Monoclinic Na2MoO2Se2 from first principles

Na2MoO2Se2 was built from K2MoO2S2 (C2/c) by replacing K by Na, then replacing S by Se.

Method
The DFT code relaxed the cell in PBEsol, with the DFT code's soft PAW datasets, plane waves to 420 eV, Gaussian smearing of 0.02 eV. A copy was also relaxed with the hybrid HSE06, the machine-learned potential SevenNet-l3i5 and r2SCAN.

Computing times, on virtual CPUs of a shared Intel Xeon server
Method | k-points | One run
PBEsol | 5×5×4 | 3.1 min on 1 CPU
r2SCAN | 5×5×4 | 2.5 min on 1 CPU
HISS | 3×3×2 | 2 min on 2 CPUs
HSE06 | 3×3×2 | 1.9 min on 2 CPUs
SevenNet-l3i5 | n/a | 1 s on 1 CPU
One run is the wall time to compute the 14-atom cell from scratch, at fixed geometry with those k-points, plus any analysis of its bands, orbitals and charges, which differs between methods. Semilocal runs correct the energies, forces and stresses of HISS and HSE06 for a coarse k-mesh, and a single run's time leaves them out.

The HSE06 k-mesh is coarse, which can put its gap about 0.05 eV off.

Properties
Property | PBEsol | HSE06 | SevenNet-l3i5 | r2SCAN
Band gap (eV) | 1.35 | 2.42 | n/a | 1.76
Formation energy (eV/atom) | −1.314 | −1.371 | n/a | −1.490
Volume per atom (Å³) | 21.60 | 23.84 | 24.40 | 22.92
Mean static permittivity | 9.8 | n/a | n/a | 7.8
Bulk modulus (GPa) | 12 | 17 | 21 | 15
Harmonic-mean electron mass (m_e) | 1.123 | n/a | n/a | n/a

In PBEsol the gap is indirect; the valence edge is mainly Se p.

Stability
At 0 K, PBEsol finds no imaginary vibration at the zone centre.

Structure
The crystal is monoclinic (C2/c). Its primitive cell in fractional coordinates:
a, b, c = 6.673, 6.673, 10.305 Å; α, β, γ = 123.98°, 123.98°, 59.4°
O 0.7504 0.5717 0.8638
O 0.2496 0.4283 0.1362
O 0.4283 0.2496 0.6362
O 0.5717 0.7504 0.3638
Se 0.7803 0.2368 0.4402
Se 0.2197 0.7632 0.5598
Se 0.7632 0.2197 0.0598
Se 0.2368 0.7803 0.9402
Na 0.1425 0.3018 0.8408
Na 0.8575 0.6982 0.1592
Na 0.6982 0.8575 0.6592
Na 0.3018 0.1425 0.3408
Mo 0.4384 0.5616 0.75
Mo 0.5616 0.4384 0.25

Mo has 2 O at 1.74 and 2 Se at 2.35 Å.